Relaxed structures: SrYGa

In SrYGa, every Ga atom was replaced by Si or Zn. Each began in the structure of SrYGa, and the atoms and the lattice relaxed within its symmetry.

SrYGa (P4/nmm), relaxed in AM05 (VASP):
{"group": "P4/nmm", "origin": 2, "cell": {"a": 4.993, "c": 7.523}, "sites": [["Ga", "2c", 0.25, 0.25, 0.211], ["Sr", "2c", 0.25, 0.25, 0.6316], ["Y", "2a", 0.25, 0.75, 0]]}

SrYSi (P4/nmm), relaxed in AM05 (VASP):
{"group": "P4/nmm", "origin": 2, "cell": {"a": 4.788, "c": 7.736}, "sites": [["Si", "2c", 0.25, 0.25, 0.2206], ["Sr", "2c", 0.25, 0.25, 0.6389], ["Y", "2a", 0.25, 0.75, 0]]}

SrYSi (P4/nmm), relaxed in r2SCAN (our DFT code):
{"group": "P4/nmm", "origin": 2, "cell": {"a": 4.798, "c": 7.946}, "sites": [["Si", "2c", 0.25, 0.25, 0.2245], ["Sr", "2c", 0.25, 0.25, 0.6374], ["Y", "2a", 0.25, 0.75, 0]]}

SrYZn (P4/nmm), relaxed in AM05 (VASP):
{"group": "P4/nmm", "origin": 2, "cell": {"a": 4.92, "c": 7.777}, "sites": [["Sr", "2c", 0.25, 0.25, 0.6331], ["Y", "2a", 0.25, 0.75, 0], ["Zn", "2c", 0.25, 0.25, 0.2146]]}

SrYZn (P4/nmm), relaxed in r2SCAN (our DFT code):
{"group": "P4/nmm", "origin": 2, "cell": {"a": 5.009, "c": 7.751}, "sites": [["Sr", "2c", 0.25, 0.25, 0.628], ["Y", "2a", 0.25, 0.75, 0], ["Zn", "2c", 0.25, 0.25, 0.2108]]}

SrYSi (P4/nmm), held on the lattice of SrYGa, relaxed in PBEsol (our DFT code):
{"group": "P4/nmm", "origin": 2, "cell": {"a": 4.977, "c": 7.493}, "sites": [["Si", "2c", 0.25, 0.25, 0.2076], ["Sr", "2c", 0.25, 0.25, 0.6379], ["Y", "2a", 0.25, 0.75, 0]]}

SrYSi (P4/nmm), held on the lattice of SrYGa, relaxed in AM05 (VASP):
{"group": "P4/nmm", "origin": 2, "cell": {"a": 4.993, "c": 7.523}, "sites": [["Si", "2c", 0.25, 0.25, 0.2064], ["Sr", "2c", 0.25, 0.25, 0.6386], ["Y", "2a", 0.25, 0.75, 0]]}

SrYSi (P4/nmm), held on the lattice of SrYGa, relaxed in r2SCAN (our DFT code):
{"group": "P4/nmm", "origin": 2, "cell": {"a": 5.132, "c": 7.411}, "sites": [["Si", "2c", 0.25, 0.25, 0.1992], ["Sr", "2c", 0.25, 0.25, 0.6368], ["Y", "2a", 0.25, 0.75, 0]]}
